Relaxed structures: HfPtGe

Films of HfPtGe with (001) faces were cut to different thicknesses. Each has the bulk's composition, and bare surfaces. The in-plane lattice was held at the bulk's, and all atoms relaxed.

HfPtGe (Pnma), relaxed in r2SCAN+rVV10:
{"group": "Pnma", "cell": {"a": 6.609, "b": 3.949, "c": 7.642}, "sites": [["Ge", "4c", 0.2494, 0.75, 0.6213], ["Hf", "4c", 0.0288, 0.25, 0.8172], ["Pt", "4c", 0.1434, 0.25, 0.4353]]}

HfPtGe (Pnma), relaxed in HISS+SOC:
{"group": "Pnma", "cell": {"a": 6.618, "b": 3.943, "c": 7.612}, "sites": [["Ge", "4c", 0.249, 0.75, 0.6217], ["Hf", "4c", 0.0283, 0.25, 0.8178], ["Pt", "4c", 0.1434, 0.25, 0.4358]]}

The (001) surface of HfPtGe (Pnma), 7.6 Å film, relaxed in r2SCAN:
12
Lattice="6.6359 0 0 0 3.9622 0 0 0 19.6094" pbc="T T F"
Hf 6.602 0.991 6.591
Ge 4.306 2.972 6.942
Pt 1.655 2.972 7.15
Ge 2.361 0.991 8.534
Pt 4.891 0.991 8.62
Hf 0.093 2.972 9.293
Hf 3.41 2.972 10.317
Pt 1.573 0.991 10.99
Ge 5.679 0.991 11.075
Pt 4.973 2.972 12.459
Ge 0.988 2.972 12.667
Hf 3.284 0.991 13.018

The (001) surface of HfPtGe (Pnma), 7.6 Å film, relaxed in PBEsol:
12
Lattice="6.5826 0 0 0 3.9459 0 0 0 19.6094" pbc="T T F"
Hf 6.551 0.986 6.606
Ge 4.282 2.959 6.963
Pt 1.66 2.959 7.146
Ge 2.322 0.986 8.541
Pt 4.84 0.986 8.632
Hf 0.093 2.959 9.287
Hf 3.385 2.959 10.322
Pt 1.548 0.986 10.977
Ge 5.613 0.986 11.069
Pt 4.951 2.959 12.464
Ge 0.991 2.959 12.646
Hf 3.26 0.986 13.003

The (001) surface of HfPtGe (Pnma), 7.6 Å film, relaxed in r2SCAN+rVV10:
12
Lattice="6.6103 0 0 0 3.9482 0 0 0 19.6094" pbc="T T F"
Hf 6.576 0.987 6.591
Ge 4.295 2.961 6.942
Pt 1.659 2.961 7.151
Ge 2.342 0.987 8.543
Pt 4.866 0.987 8.621
Hf 0.093 2.961 9.293
Hf 3.398 2.961 10.316
Pt 1.561 0.987 10.988
Ge 5.647 0.987 11.067
Pt 4.964 2.961 12.458
Ge 0.99 2.961 12.668
Hf 3.271 0.987 13.019

The (001) surface of HfPtGe (Pnma), 7.6 Å film, relaxed in HSE06:
12
Lattice="6.6383 0 0 0 3.9647 0 0 0 19.6094" pbc="T T F"
Hf 6.593 0.991 6.611
Ge 4.3 2.974 6.985
Pt 1.651 2.974 7.157
Ge 2.379 0.991 8.508
Pt 4.889 0.991 8.645
Hf 0.103 2.974 9.29
Hf 3.422 2.974 10.319
Pt 1.57 0.991 10.965
Ge 5.698 0.991 11.101
Pt 4.97 2.974 12.453
Ge 0.981 2.974 12.624
Hf 3.274 0.991 12.998

The (001) surface of HfPtGe (Pnma), 7.6 Å film, relaxed in HISS+SOC:
12
Lattice="6.6177 0 0 0 3.9433 0 0 0 19.6094" pbc="T T F"
Hf 6.579 0.986 6.621
Ge 4.28 2.957 7.01
Pt 1.652 2.957 7.18
Ge 2.371 0.986 8.509
Pt 4.87 0.986 8.654
Hf 0.1 2.957 9.303
Hf 3.409 2.957 10.307
Pt 1.561 0.986 10.955
Ge 5.68 0.986 11.1
Pt 4.961 2.957 12.43
Ge 0.971 2.957 12.599
Hf 3.27 0.986 12.988

The (001) surface of HfPtGe (Pnma), 11.5 Å film, relaxed in r2SCAN:
18
Lattice="6.6359 0 0 0 3.9622 0 0 0 23.4265" pbc="T T F"
Ge 4.577 2.972 6.64
Hf 0.191 0.991 6.68
Pt 2.055 2.972 7.287
Pt 4.442 0.991 8.339
Ge 1.808 0.991 8.853
Hf 6.386 2.972 9.261
Hf 3.152 2.972 10.338
Ge 4.978 0.991 10.783
Pt 0.935 0.991 11.202
Pt 5.7 2.972 12.224
Ge 1.657 2.972 12.644
Hf 3.484 0.991 13.089
Hf 0.25 0.991 14.166
Ge 4.828 2.972 14.573
Pt 2.194 2.972 15.088
Pt 4.581 0.991 16.139
Hf 6.445 2.972 16.746
Ge 2.059 0.991 16.787

The (001) surface of HfPtGe (Pnma), 11.5 Å film, relaxed in PBEsol:
18
Lattice="6.5826 0 0 0 3.9459 0 0 0 23.4265" pbc="T T F"
Hf 0.201 0.986 6.714
Ge 4.574 2.959 6.664
Pt 2.078 2.959 7.331
Pt 4.386 0.986 8.347
Ge 1.796 0.986 8.876
Hf 6.345 2.959 9.266
Hf 3.125 2.959 10.344
Ge 4.942 0.986 10.777
Pt 0.934 0.986 11.222
Pt 5.649 2.959 12.205
Ge 1.641 2.959 12.649
Hf 3.458 0.986 13.082
Hf 0.238 0.986 14.16
Ge 4.787 2.959 14.55
Pt 2.197 2.959 15.079
Pt 4.505 0.986 16.095
Hf 6.381 2.959 16.712
Ge 2.009 0.986 16.763

The (001) surface of HfPtGe (Pnma), 11.5 Å film, relaxed in r2SCAN+rVV10:
18
Lattice="6.6103 0 0 0 3.9482 0 0 0 23.4265" pbc="T T F"
Ge 4.574 2.961 6.647
Hf 0.199 0.987 6.689
Pt 2.069 2.961 7.307
Pt 4.42 0.987 8.348
Ge 1.799 0.987 8.861
Hf 6.364 2.961 9.265
Hf 3.141 2.961 10.34
Ge 4.961 0.987 10.785
Pt 0.934 0.987 11.205
Pt 5.676 2.961 12.222
Ge 1.649 2.961 12.642
Hf 3.47 0.987 13.087
Hf 0.247 0.987 14.161
Ge 4.811 2.961 14.566
Pt 2.19 2.961 15.079
Pt 4.542 0.987 16.119
Hf 6.411 2.961 16.737
Ge 2.036 0.987 16.779

The (001) surface of HfPtGe (Pnma), 15.3 Å film, relaxed in r2SCAN:
24
Lattice="6.6359 0 0 0 3.9622 0 0 0 27.2436" pbc="T T F"
Ge 4.599 2.972 6.63
Hf 0.231 0.991 6.665
Pt 2.084 2.972 7.276
Pt 4.486 0.991 8.324
Ge 1.848 0.991 8.834
Hf 6.423 2.972 9.248
Hf 3.187 2.972 10.336
Ge 5.013 0.991 10.769
Pt 0.987 0.991 11.181
Pt 5.725 2.972 12.194
Ge 1.687 2.972 12.634
Hf 3.545 0.991 13.112
Hf 0.228 0.991 14.132
Ge 5.005 2.972 14.609
Pt 2.407 2.972 15.05
Pt 4.305 0.991 16.063
Ge 1.695 0.991 16.475
Hf 6.505 2.972 16.908
Hf 3.105 2.972 17.996
Ge 5.166 0.991 18.409
Pt 1.168 0.991 18.92
Pt 5.402 2.972 19.968
Hf 3.549 0.991 20.578
Ge 1.281 2.972 20.614

The (001) surface of HfPtGe (Pnma), 15.3 Å film, relaxed in PBEsol:
24
Lattice="6.5826 0 0 0 3.9459 0 0 0 27.2436" pbc="T T F"
Hf 0.24 0.986 6.704
Ge 4.587 2.959 6.656
Pt 2.097 2.959 7.324
Pt 4.424 0.986 8.338
Ge 1.827 0.986 8.87
Hf 6.374 2.959 9.262
Hf 3.153 2.959 10.347
Ge 4.971 0.986 10.769
Pt 0.972 0.986 11.21
Pt 5.668 2.959 12.189
Ge 1.667 2.959 12.645
Hf 3.517 0.986 13.11
Hf 0.225 0.986 14.133
Ge 4.958 2.959 14.598
Pt 2.376 2.959 15.055
Pt 4.264 0.986 16.033
Ge 1.68 0.986 16.475
Hf 6.444 2.959 16.896
Hf 3.082 2.959 17.982
Ge 5.119 0.986 18.373
Pt 1.132 0.986 18.906
Pt 5.388 2.959 19.92
Hf 3.531 0.986 20.54
Ge 1.296 2.959 20.588

The (001) surface of HfPtGe (Pnma), 15.3 Å film, relaxed in r2SCAN+rVV10:
24
Lattice="6.6103 0 0 0 3.9482 0 0 0 27.2436" pbc="T T F"
Ge 4.594 2.961 6.64
Hf 0.239 0.987 6.681
Pt 2.098 2.961 7.304
Pt 4.46 0.987 8.334
Ge 1.834 0.987 8.855
Hf 6.396 2.961 9.26
Hf 3.17 2.961 10.345
Ge 4.991 0.987 10.772
Pt 0.977 0.987 11.193
Pt 5.696 2.961 12.198
Ge 1.676 2.961 12.639
Hf 3.53 0.987 13.11
Hf 0.224 0.987 14.133
Ge 4.981 2.961 14.605
Pt 2.391 2.961 15.046
Pt 4.282 0.987 16.051
Ge 1.686 0.987 16.471
Hf 6.475 2.961 16.899
Hf 3.09 2.961 17.984
Ge 5.14 0.987 18.389
Pt 1.155 0.987 18.909
Pt 5.403 2.961 19.939
Hf 3.544 0.987 20.562
Ge 1.289 2.961 20.604

The (001) surface of HfPtGe (Pnma), 15.3 Å film, relaxed in HISS+SOC:
24
Lattice="6.6177 0 0 0 3.9433 0 0 0 27.2436" pbc="T T F"
Hf 0.249 0.986 6.699
Ge 4.589 2.957 6.671
Pt 2.131 2.957 7.367
Pt 4.445 0.986 8.361
Ge 1.822 0.986 8.879
Hf 6.399 2.957 9.275
Hf 3.174 2.957 10.364
Ge 4.991 0.986 10.789
Pt 0.976 0.986 11.21
Pt 5.719 2.957 12.196
Ge 1.683 2.957 12.65
Hf 3.529 0.986 13.116
Hf 0.22 0.986 14.127
Ge 4.992 2.957 14.594
Pt 2.41 2.957 15.048
Pt 4.284 0.986 16.034
Ge 1.682 0.986 16.454
Hf 6.483 2.957 16.88
Hf 3.09 2.957 17.969
Ge 5.131 0.986 18.364
Pt 1.137 0.986 18.883
Pt 5.44 2.957 19.876
Hf 3.558 0.986 20.545
Ge 1.28 2.957 20.573

The (001) surface of HfPtGe (Pnma), 19.1 Å film, relaxed in r2SCAN:
30
Lattice="6.6359 0 0 0 3.9622 0 0 0 31.0606" pbc="T T F"
Ge 4.553 2.972 6.62
Hf 0.186 0.991 6.651
Pt 2.036 2.972 7.264
Pt 4.44 0.991 8.314
Ge 1.8 0.991 8.828
Hf 6.375 2.972 9.235
Hf 3.139 2.972 10.324
Ge 4.967 0.991 10.759
Pt 0.941 0.991 11.171
Pt 5.682 2.972 12.185
Ge 1.644 2.972 12.624
Hf 3.5 0.991 13.101
Hf 0.19 0.991 14.13
Ge 4.964 2.972 14.595
Pt 2.353 2.972 15.037
Pt 4.283 0.991 16.024
Ge 1.672 0.991 16.466
Hf 6.446 2.972 16.931
Hf 3.135 2.972 17.959
Ge 4.992 0.991 18.437
Pt 0.954 0.991 18.875
Pt 5.695 2.972 19.889
Ge 1.669 2.972 20.301
Hf 3.497 0.991 20.736
Hf 0.261 0.991 21.826
Ge 4.835 2.972 22.232
Pt 2.196 2.972 22.747
Pt 4.6 0.991 23.796
Ge 2.083 0.991 24.441
Hf 6.45 2.972 24.409

The (001) surface of HfPtGe (Pnma), 19.1 Å film, relaxed in PBEsol:
30
Lattice="6.5826 0 0 0 3.9459 0 0 0 31.0606" pbc="T T F"
Ge 4.543 2.959 6.649
Hf 0.202 0.986 6.702
Pt 2.055 2.959 7.321
Pt 4.379 0.986 8.333
Ge 1.784 0.986 8.873
Hf 6.335 2.959 9.255
Hf 3.11 2.959 10.345
Ge 4.935 0.986 10.766
Pt 0.934 0.986 11.213
Pt 5.626 2.959 12.187
Ge 1.629 2.959 12.644
Hf 3.478 0.986 13.109
Hf 0.193 0.986 14.138
Ge 4.926 2.959 14.594
Pt 2.34 2.959 15.05
Pt 4.243 0.986 16.011
Ge 1.657 0.986 16.467
Hf 6.389 2.959 16.923
Hf 3.104 2.959 17.952
Ge 4.953 0.986 18.416
Pt 0.957 0.986 18.873
Pt 5.649 2.959 19.848
Ge 1.647 2.959 20.294
Hf 3.473 0.986 20.716
Hf 0.248 0.986 21.805
Ge 4.798 2.959 22.188
Pt 2.204 2.959 22.728
Pt 4.528 0.986 23.739
Ge 2.04 0.986 24.412
Hf 6.38 2.959 24.359

The (001) surface of HfPtGe (Pnma), 19.1 Å film, relaxed in r2SCAN+rVV10:
30
Lattice="6.6103 0 0 0 3.9482 0 0 0 31.0606" pbc="T T F"
Ge 4.551 2.961 6.638
Hf 0.198 0.987 6.673
Pt 2.053 2.961 7.298
Pt 4.417 0.987 8.332
Ge 1.792 0.987 8.851
Hf 6.354 2.961 9.251
Hf 3.128 2.961 10.338
Ge 4.952 0.987 10.769
Pt 0.938 0.987 11.188
Pt 5.658 2.961 12.193
Ge 1.638 2.961 12.634
Hf 3.49 0.987 13.106
Hf 0.191 0.987 14.135
Ge 4.946 2.961 14.596
Pt 2.346 2.961 15.04
Pt 4.265 0.987 16.021
Ge 1.665 0.987 16.464
Hf 6.419 2.961 16.926
Hf 3.12 2.961 17.954
Ge 4.972 0.987 18.426
Pt 0.952 0.987 18.867
Pt 5.672 2.961 19.872
Ge 1.658 2.961 20.292
Hf 3.483 0.987 20.722
Hf 0.256 0.987 21.81
Ge 4.818 2.961 22.21
Pt 2.193 2.961 22.728
Pt 4.558 0.987 23.763
Ge 2.06 0.987 24.423
Hf 6.412 2.961 24.387

The (001) surface of HfPtGe (Pnma), 19.1 Å film, relaxed in HISS+SOC:
30
Lattice="6.6177 0 0 0 3.9433 0 0 0 31.0606" pbc="T T F"
Hf 0.227 0.986 6.701
Ge 4.55 2.957 6.665
Pt 2.105 2.957 7.373
Pt 4.406 0.986 8.361
Ge 1.782 0.986 8.885
Hf 6.36 2.957 9.271
Hf 3.136 2.957 10.371
Ge 4.962 0.986 10.79
Pt 0.941 0.986 11.213
Pt 5.672 2.957 12.206
Ge 1.64 2.957 12.655
Hf 3.49 0.986 13.115
Hf 0.186 0.986 14.142
Ge 4.954 2.957 14.602
Pt 2.36 2.957 15.048
Pt 4.257 0.986 16.012
Ge 1.664 0.986 16.458
Hf 6.432 2.957 16.919
Hf 3.128 2.957 17.946
Ge 4.978 0.986 18.406
Pt 0.946 0.986 18.855
Pt 5.677 2.957 19.848
Ge 1.656 2.957 20.271
Hf 3.482 0.986 20.689
Hf 0.258 0.986 21.79
Ge 4.836 2.957 22.176
Pt 2.211 2.957 22.7
Pt 4.512 0.986 23.688
Ge 2.067 0.986 24.395
Hf 6.391 2.957 24.359
